Relaxed structures: HfNiSi2

In HfNiSi2, every Hf atom was replaced by Zr, Nb or Ta. Each began in the structure of HfNiSi2, and the atoms and the lattice relaxed within its symmetry.

TaNiSi2 (Pmm2), held on the lattice of HfNiSi2, relaxed in PBEsol (VASP):
{"group": "Pmm2", "cell": {"a": 3.724, "b": 12.758, "c": 4.875}, "sites": [["Ni", "1b", 0, 0.5, 0.9609], ["Ni", "1d", 0.5, 0.5, 0.6108], ["Ni", "2h", 0.5, 0.2574, 0.5558], ["Si", "2g", 0, 0.146, 0.4786], ["Si", "2g", 0, 0.3779, 0.5901], ["Si", "2h", 0.5, 0.1428, 0.9375], ["Si", "2h", 0.5, 0.4077, 0.1987], ["Ta", "1a", 0, 0, 0.048], ["Ta", "1c", 0.5, 0, 0.5399], ["Ta", "2g", 0, 0.2776, 0.0655]]}
